Relaxed structures: NiWSe4

A uniaxial stress strained NiWSe4 along [100]. Positive strain is tensile. The atoms and the rest of the lattice relaxed, so that the only stress is the imposed one.

NiWSe4 (P2/c), unstable to distortion according to a learned potential, relaxed in r2SCAN+rVV10:
{"group": "P2/c", "cell": {"a": 5.418, "b": 6.935, "c": 6.051, "beta": 91.57}, "sites": [["Ni", "2e", 0, 0.1256, 0.75], ["Se", "4g", 0.2148, 0.3819, 0.5686], ["Se", "4g", 0.267, 0.1063, 0.071], ["W", "2f", 0.5, 0.3857, 0.25]]}

NiWSe4 (P2/c), unstable to distortion according to a learned potential, relaxed in HSE06:
{"group": "P2/c", "cell": {"a": 5.462, "b": 6.888, "c": 5.982, "beta": 91.72}, "sites": [["Ni", "2e", 0, 0.1235, 0.75], ["Se", "4g", 0.2128, 0.382, 0.5678], ["Se", "4g", 0.2678, 0.1031, 0.0719], ["W", "2f", 0.5, 0.3912, 0.25]]}

NiWSe4 (P2/c), -1.5% uniaxial strain along [100], relaxed in r2SCAN:
{"group": "P2/c", "cell": {"a": 5.35, "b": 7.007, "c": 6.145, "beta": 91.51}, "sites": [["Ni", "2e", 0, 0.1287, 0.75], ["Se", "4g", 0.2176, 0.3839, 0.5691], ["Se", "4g", 0.2647, 0.1077, 0.0717], ["W", "2f", 0.5, 0.3782, 0.25]]}

NiWSe4 (P2/c), -1.5% uniaxial strain along [100], relaxed in PBEsol:
{"group": "P2/c", "cell": {"a": 5.293, "b": 6.898, "c": 6.048, "beta": 91.79}, "sites": [["Ni", "2e", 0, 0.124, 0.75], ["Se", "4g", 0.2062, 0.3818, 0.5648], ["Se", "4g", 0.2753, 0.1037, 0.0672], ["W", "2f", 0.5, 0.3887, 0.25]]}

NiWSe4 (P2/c), -1.5% uniaxial strain along [100], relaxed in HSE06:
{"group": "P2/c", "cell": {"a": 5.382, "b": 6.911, "c": 6.028, "beta": 91.73}, "sites": [["Ni", "2e", 0, 0.1243, 0.75], ["Se", "4g", 0.212, 0.3824, 0.5672], ["Se", "4g", 0.2683, 0.1039, 0.0716], ["W", "2f", 0.5, 0.3887, 0.25]]}

NiWSe4 (P2/c), -0.75% uniaxial strain along [100], relaxed in r2SCAN:
{"group": "P2/c", "cell": {"a": 5.391, "b": 6.992, "c": 6.116, "beta": 91.53}, "sites": [["Ni", "2e", 0, 0.1277, 0.75], ["Se", "4g", 0.2175, 0.3832, 0.5692], ["Se", "4g", 0.2648, 0.1076, 0.0718], ["W", "2f", 0.5, 0.3809, 0.25]]}

NiWSe4 (P2/c), -0.75% uniaxial strain along [100], relaxed in PBEsol:
{"group": "P2/c", "cell": {"a": 5.333, "b": 6.885, "c": 6.023, "beta": 91.78}, "sites": [["Ni", "2e", 0, 0.1237, 0.75], ["Se", "4g", 0.2065, 0.3816, 0.565], ["Se", "4g", 0.2748, 0.1037, 0.0675], ["W", "2f", 0.5, 0.3898, 0.25]]}

NiWSe4 (P2/c), -0.75% uniaxial strain along [100], relaxed in HSE06:
{"group": "P2/c", "cell": {"a": 5.423, "b": 6.9, "c": 6.002, "beta": 91.72}, "sites": [["Ni", "2e", 0, 0.1238, 0.75], ["Se", "4g", 0.2125, 0.3821, 0.5677], ["Se", "4g", 0.268, 0.1034, 0.0718], ["W", "2f", 0.5, 0.3903, 0.25]]}

NiWSe4 (P2/c), +0.75% uniaxial strain along [100], relaxed in r2SCAN:
{"group": "P2/c", "cell": {"a": 5.473, "b": 6.966, "c": 6.066, "beta": 91.54}, "sites": [["Ni", "2e", 0, 0.1265, 0.75], ["Se", "4g", 0.2178, 0.3824, 0.5697], ["Se", "4g", 0.2646, 0.1073, 0.0721], ["W", "2f", 0.5, 0.3844, 0.25]]}

NiWSe4 (P2/c), +0.75% uniaxial strain along [100], relaxed in PBEsol:
{"group": "P2/c", "cell": {"a": 5.414, "b": 6.862, "c": 5.977, "beta": 91.77}, "sites": [["Ni", "2e", 0, 0.1234, 0.75], ["Se", "4g", 0.2073, 0.3814, 0.5655], ["Se", "4g", 0.2737, 0.1036, 0.0682], ["W", "2f", 0.5, 0.3914, 0.25]]}

NiWSe4 (P2/c), +0.75% uniaxial strain along [100], relaxed in HSE06:
{"group": "P2/c", "cell": {"a": 5.505, "b": 6.88, "c": 5.956, "beta": 91.72}, "sites": [["Ni", "2e", 0, 0.1231, 0.75], ["Se", "4g", 0.2137, 0.3818, 0.5684], ["Se", "4g", 0.2673, 0.1027, 0.072], ["W", "2f", 0.5, 0.3925, 0.25]]}

NiWSe4 (P2/c), +1.5% uniaxial strain along [100], relaxed in r2SCAN:
{"group": "P2/c", "cell": {"a": 5.513, "b": 6.954, "c": 6.043, "beta": 91.55}, "sites": [["Ni", "2e", 0, 0.1259, 0.75], ["Se", "4g", 0.2183, 0.3821, 0.57], ["Se", "4g", 0.2644, 0.107, 0.0722], ["W", "2f", 0.5, 0.3858, 0.25]]}

NiWSe4 (P2/c), +1.5% uniaxial strain along [100], relaxed in PBEsol:
{"group": "P2/c", "cell": {"a": 5.454, "b": 6.851, "c": 5.954, "beta": 91.75}, "sites": [["Ni", "2e", 0, 0.1232, 0.75], ["Se", "4g", 0.2077, 0.3813, 0.5658], ["Se", "4g", 0.2732, 0.1035, 0.0686], ["W", "2f", 0.5, 0.3922, 0.25]]}

NiWSe4 (P2/c), +1.5% uniaxial strain along [100], relaxed in r2SCAN+rVV10:
{"group": "P2/c", "cell": {"a": 5.499, "b": 6.912, "c": 6.007, "beta": 91.57}, "sites": [["Ni", "2e", 0, 0.125, 0.75], ["Se", "4g", 0.2157, 0.3815, 0.5692], ["Se", "4g", 0.2663, 0.1059, 0.0714], ["W", "2f", 0.5, 0.3879, 0.25]]}

NiWSe4 (P2/c), +1.5% uniaxial strain along [100], relaxed in HSE06:
{"group": "P2/c", "cell": {"a": 5.546, "b": 6.87, "c": 5.935, "beta": 91.74}, "sites": [["Ni", "2e", 0, 0.1229, 0.75], ["Se", "4g", 0.2144, 0.3817, 0.5686], ["Se", "4g", 0.2669, 0.1023, 0.0721], ["W", "2f", 0.5, 0.3933, 0.25]]}

NiWSe4 (P2/c), +1.5% uniaxial strain along [100], other dimensions held, relaxed in r2SCAN:
{"group": "P2/c", "cell": {"a": 5.513, "b": 6.978, "c": 6.091, "beta": 91.56}, "sites": [["Ni", "2e", 0, 0.1268, 0.75], ["Se", "4g", 0.2202, 0.3825, 0.5701], ["Se", "4g", 0.2629, 0.1078, 0.0727], ["W", "2f", 0.5, 0.3832, 0.25]]}

NiWSe4 (P2/c), +1.5% uniaxial strain along [100], other dimensions held, relaxed in PBEsol:
{"group": "P2/c", "cell": {"a": 5.454, "b": 6.873, "c": 6.0, "beta": 91.8}, "sites": [["Ni", "2e", 0, 0.1238, 0.75], ["Se", "4g", 0.2091, 0.3816, 0.5658], ["Se", "4g", 0.2724, 0.1037, 0.0687], ["W", "2f", 0.5, 0.391, 0.25]]}

NiWSe4 (P2/c), +1.5% uniaxial strain along [100], other dimensions held, relaxed in HSE06:
{"group": "P2/c", "cell": {"a": 5.546, "b": 6.887, "c": 5.978, "beta": 91.76}, "sites": [["Ni", "2e", 0, 0.1231, 0.75], ["Se", "4g", 0.2157, 0.3818, 0.5685], ["Se", "4g", 0.2663, 0.1025, 0.0722], ["W", "2f", 0.5, 0.3924, 0.25]]}
